Re3S4Te2 (P3m1)

Re3S4Te2 was modelled from Mo3S4Te2 (P3m1) by replacing Mo by Re.

We optimised the atoms and lattice with plane-wave r2SCAN+D3(BJ) in VASP, keeping the symmetry. We then ran the hybrid HSE06+D3(BJ) (VASP) on the result. For comparison we relaxed it with rev-vdW-DF2 (VASP) and SCAN+rVV10 (VASP).

Computing times, on virtual CPUs of a shared Intel Xeon server
Method | k-points | One run
r2SCAN+D3(BJ) (VASP) | 12×12×2 | not given
r2SCAN+D3(BJ) (GPAW) | 12×12×2 | 4 min on 8 CPUs
rev-vdW-DF2 (VASP) | 12×12×2 | not given
r2SCAN+rVV10 (VASP) | 12×12×2 | not given
SCAN+rVV10 (VASP) | 12×12×2 | not given
HSE06+D3(BJ) (VASP) | 12×12×2 | not given
One run is the wall time to compute the 9-atom cell from scratch, at fixed geometry with those k-points, plus any analysis of its bands, orbitals and charges, which differs between methods. HSE06+D3(BJ) (VASP) takes its exact exchange from every second k-point along each axis.

A machine-learned potential finds that this structure, once disturbed, distorts and gains at least 70 meV per atom. The formation energy's elemental references include the S8 molecule. HSE06+D3(BJ) tends to make a metal's bands too wide and its moments too large, so a GGA is often nearer to measurement. SCAN+rVV10 is the meta-GGA SCAN with nonlocal correlation for dispersion forces. The density of states is a broadened average over interpolated bands, and can be 20% or more from the value at the Fermi level itself.

Method | Formation energy (eV/atom) | Volume per atom (Å³) | Density of states at E_F (states/eV per atom)
r2SCAN+D3(BJ) | −0.161 | 20.75 | 0.74
HSE06+D3(BJ) | n/a | n/a | 0.41
rev-vdW-DF2 | −0.148 | 20.69 | 0.83
SCAN+rVV10 | −0.096 | 20.71 | 0.72

It has no band gap in r2SCAN+D3(BJ), and the states at the Fermi level are mainly Re d. It has none in HSE06+D3(BJ) either.

The crystal is trigonal (P3m1). Its primitive cell in extended XYZ format, in Å:
9
Lattice="-1.6605 2.876 0 -1.6605 -2.876 0 0 0 19.5534" pbc="T T T"
S 0 0 11.587
S 0 0 14.45
S -1.66 -0.959 5.692
S -1.66 -0.959 8.555
Re 0 0 0.024
Re 0 0 7.124
Re -1.66 -0.959 13.016
Te -1.66 -0.959 1.928
Te -1.66 -0.959 17.683